Crystal record: NiReS4 (Cmmm)

This crystal was modelled from CoReO4 (Cmmm) by replacing O by S, then replacing Co by Ni.

Method
Structure relaxed by r2SCAN in the program VASP. Also run on that structure: PBEsol+SOC (VASP). Relaxed separately: PBEsol (VASP).

Computing times, on virtual CPUs of a shared Intel Xeon server
Method | k-points | One run
r2SCAN (VASP) | 7×7×10 | not given
r2SCAN (GPAW) | 7×7×10 | 5 min on 6 CPUs
PBEsol (VASP) | 7×7×10 | not given
PBEsol+SOC (VASP) | 7×7×10 | not given
MGGAC (VASP) | 7×7×10 | not given
TPSS (VASP) | 7×7×10 | not given
RPA@r2SCAN (VASP) | n/a | not given
PBEsol+DMFT (w2dynamics) | 10×6×6 | not given
One run is the wall time to compute the 6-atom cell from scratch, at fixed geometry with those k-points, plus any analysis of its bands, orbitals and charges, which differs between methods. The RPA's time for a cell covers about twenty starts of its program, on the primitive cell and several k-meshes, which count as one run. DMFT's k-points and times are for primitive cells, which can have fewer atoms, and one run covers its bands and all the iterations of its loop.

A machine-learned potential finds that this structure, once disturbed, distorts and gains at least 148 meV per atom. The properties listed below are for a state with no moment on Ni. The formation energy's elemental references include the S8 molecule. The density of states is a broadened average over interpolated bands, and can be 20% or more from the value at the Fermi level itself.

Properties
Property | Method and value
Formation energy (eV/atom) | r2SCAN gives −0.210, PBEsol gives −0.204
Volume per atom (Å³) | r2SCAN gives 17.02, PBEsol gives 16.60
Density of states at E_F (states/eV per atom) | r2SCAN gives 0.64, PBEsol gives 0.72, PBEsol+SOC gives 0.73

It has no band gap in r2SCAN, and the states at the Fermi level are mainly S p, Re d and Ni d. In GPAW, r2SCAN gives a formation energy of −0.252 eV/atom. The hybrid HSE06 in the program VASP has no result, as it failed a test of convergence. Dynamical mean-field theory (PBEsol+DMFT in w2dynamics; U = 8.5 eV and J = 0.93 eV on Ni d; a static U of 3 eV on S p) describes the paramagnet at 600 K. Such results depend on U and J, and some true Mott insulators stay metals. The paramagnet is a Fermi liquid. It has a mass enhancement of 1.1 and no large unscreened d moment.

Stability
At 0 K, the machine-learned potential PET-OMat-S finds it unstable, with imaginary vibration at the zone centre (down to 81i cm⁻¹). The RPA's numerical error is about 5 meV per atom in a crystal with a clear gap and 15 in one without, or at times three times that, so it doesn't resolve smaller differences. Its formation energies count from magnetic elements whose own energies can be 0.1 to 0.2 eV per atom off. In RPA@r2SCAN (VASP), at the r2SCAN geometry, this crystal's formation energy from the elements is −0.225 eV/atom.

Structure
The crystal is orthorhombic (Cmmm). Its primitive cell in POSCAR format:
NiReS4
1.0
3.7449 -3.7971 0
3.7449 3.7971 0
0 0 3.5915
S Ni Re
4 1 1
Direct
0.1916 0.1916 0.5
0.8084 0.8084 0.5
0.7003 0.2997 0
0.2997 0.7003 0
0 0 0
0.5 0.5 0.5